Relaxed structures: TaMoS4

Sheets with different numbers of (001) layers were taken from layered TaMoS4, stacked as in the bulk. Indices refer to the conventional cell of the ordered crystal (Pm). On the hexagonal axes of the simpler crystal in which Mo and Ta aren't told apart, (001) is of the type {0001}. Each sheet stands free in vacuum, and its atoms and in-plane lattice relaxed.

TaMoS4 (Pm), relaxed in PBE+D3(BJ) (VASP):
{"group": "Pm", "cell": {"a": 5.612, "b": 3.234, "c": 6.17, "beta": 107.82}, "sites": [["Mo", "1a", 0.1679, 0, 0.4999], ["S", "1a", 0.4064, 0, 0.2335], ["S", "1a", 0.5861, 0, 0.7671], ["S", "1b", 0.0924, 0.5, 0.7626], ["S", "1b", 0.9161, 0.5, 0.2377], ["Ta", "1b", 0.6643, 0.5, 0.4994]]}

A sheet of TaMoS4 (Pm), 1 layer, relaxed in PBE+D3(BJ) (VASP):
6
Lattice="3.246 0 0 0 5.6266 0 0 0 16.1372" pbc="T T F"
S 1.623 0.972 6.524
S 0 3.739 6.505
Mo 0 1.891 8.07
Ta 1.623 4.684 8.07
S 1.623 0.972 9.616
S 0 3.739 9.636

A sheet of TaMoS4 (Pm), 2 layers, relaxed in PBE+D3(BJ) (VASP):
12
Lattice="3.2397 0 0 0 5.6185 0 0 0 22.0047" pbc="T T F"
S 1.62 0.975 6.5
S 0 3.735 6.477
Ta 1.62 4.681 8.05
Mo 0 1.891 8.055
S 1.62 0.971 9.591
S 0 3.737 9.611
S 0 0.006 12.397
S 1.62 2.856 12.417
Ta 1.62 0.948 13.962
Mo 0 3.777 13.953
S 0 0.001 15.53
S 1.62 2.862 15.506
